Relaxed structures: HfMn6Sn6

In HfMn6Sn6, every Sn atom was replaced by Ga or Ge. Each began in the structure of HfMn6Sn6, and the atoms and the lattice relaxed within its symmetry.

HfMn6Ge6 (P6/mmm), spin-polarized, relaxed in PBEsol (VASP):
{"group": "P6/mmm", "cell": {"a": 5.036, "c": 7.997}, "sites": [["Ge", "2c", "1/3", "2/3", 0], ["Ge", "2d", "1/3", "2/3", 0.5], ["Ge", "2e", 0, 0, 0.34], ["Hf", "1a", 0, 0, 0], ["Mn", "6i", 0, 0.5, 0.2485]]}

HfMn6Ga6 (P6/mmm), held on the lattice of HfMn6Sn6, spin-polarized, relaxed in PBEsol (VASP):
{"group": "P6/mmm", "cell": {"a": 5.315, "c": 8.813}, "sites": [["Ga", "2c", "1/3", "2/3", 0], ["Ga", "2d", "1/3", "2/3", 0.5], ["Ga", "2e", 0, 0, 0.3139], ["Hf", "1a", 0, 0, 0], ["Mn", "6i", 0, 0.5, 0.2407]]}
